Relaxed structures: SiO2

A uniaxial stress strained SiO2 along [0001]. Positive strain is tensile. The atoms and the rest of the lattice relaxed, so that the only stress is the imposed one.

SiO2 (P6522), relaxed in PBEsol (VASP):
{"group": "P6_522", "cell": {"a": 7.333, "c": 7.048}, "sites": [["O", "6a", 0, 0.3166, "2/3"], ["O", "6b", 0.2249, 0.6124, "11/12"], ["Si", "6b", 0.2331, 0.4663, 0.75]]}

SiO2 (P6522), relaxed in PBE (our DFT code):
{"group": "P6_522", "cell": {"a": 7.357, "c": 7.071}, "sites": [["O", "6a", 0, 0.3163, "2/3"], ["O", "6b", 0.2247, 0.6124, "11/12"], ["Si", "6b", 0.2331, 0.4663, 0.75]]}

SiO2 (P6522), relaxed in r2SCAN (our DFT code):
{"group": "P6_522", "cell": {"a": 7.298, "c": 7.016}, "sites": [["O", "6a", 0, 0.3171, "2/3"], ["O", "6b", 0.2251, 0.6125, "11/12"], ["Si", "6b", 0.2332, 0.4663, 0.75]]}

SiO2 (P6522), -0.75% uniaxial strain along [0001], relaxed in PBEsol (VASP):
{"group": "P6_522", "cell": {"a": 7.352, "c": 6.995}, "sites": [["O", "6a", 0, 0.3158, "2/3"], ["O", "6b", 0.224, 0.612, "11/12"], ["Si", "6b", 0.2327, 0.4654, 0.75]]}

SiO2 (P6522), -0.75% uniaxial strain along [0001], relaxed in PBE (our DFT code):
{"group": "P6_522", "cell": {"a": 7.375, "c": 7.018}, "sites": [["O", "6a", 0, 0.3155, "2/3"], ["O", "6b", 0.2238, 0.6119, "11/12"], ["Si", "6b", 0.2327, 0.4654, 0.75]]}

SiO2 (P6522), +0.75% uniaxial strain along [0001], relaxed in PBEsol (VASP):
{"group": "P6_522", "cell": {"a": 7.314, "c": 7.101}, "sites": [["O", "6a", 0, 0.3174, "2/3"], ["O", "6b", 0.2258, 0.6129, "11/12"], ["Si", "6b", 0.2336, 0.4671, 0.75]]}

SiO2 (P6522), +0.75% uniaxial strain along [0001], relaxed in PBE (our DFT code):
{"group": "P6_522", "cell": {"a": 7.338, "c": 7.124}, "sites": [["O", "6a", 0, 0.3171, "2/3"], ["O", "6b", 0.2256, 0.6128, "11/12"], ["Si", "6b", 0.2335, 0.4671, 0.75]]}

SiO2 (P6522), +1.5% uniaxial strain along [0001], relaxed in PBEsol (VASP):
{"group": "P6_522", "cell": {"a": 7.295, "c": 7.153}, "sites": [["O", "6a", 0, 0.3181, "2/3"], ["O", "6b", 0.2266, 0.6133, "11/12"], ["Si", "6b", 0.234, 0.468, 0.75]]}

SiO2 (P6522), +1.5% uniaxial strain along [0001], relaxed in PBE (our DFT code):
{"group": "P6_522", "cell": {"a": 7.32, "c": 7.177}, "sites": [["O", "6a", 0, 0.3178, "2/3"], ["O", "6b", 0.2264, 0.6132, "11/12"], ["Si", "6b", 0.234, 0.4679, 0.75]]}

SiO2 (P6522), +1.5% uniaxial strain along [0001], relaxed in r2SCAN (our DFT code):
{"group": "P6_522", "cell": {"a": 7.261, "c": 7.121}, "sites": [["O", "6a", 0, 0.3186, "2/3"], ["O", "6b", 0.2267, 0.6134, "11/12"], ["Si", "6b", 0.234, 0.468, 0.75]]}

SiO2 (P6522), +1.5% uniaxial strain along [0001], other dimensions held, relaxed in PBEsol (VASP):
{"group": "P6_522", "cell": {"a": 7.333, "c": 7.153}, "sites": [["O", "6a", 0, 0.319, "2/3"], ["O", "6b", 0.2267, 0.6134, "11/12"], ["Si", "6b", 0.2339, 0.4679, 0.75]]}

SiO2 (P6522), +1.5% uniaxial strain along [0001], other dimensions held, relaxed in PBE (our DFT code):
{"group": "P6_522", "cell": {"a": 7.357, "c": 7.177}, "sites": [["O", "6a", 0, 0.3186, "2/3"], ["O", "6b", 0.2265, 0.6133, "11/12"], ["Si", "6b", 0.2339, 0.4678, 0.75]]}
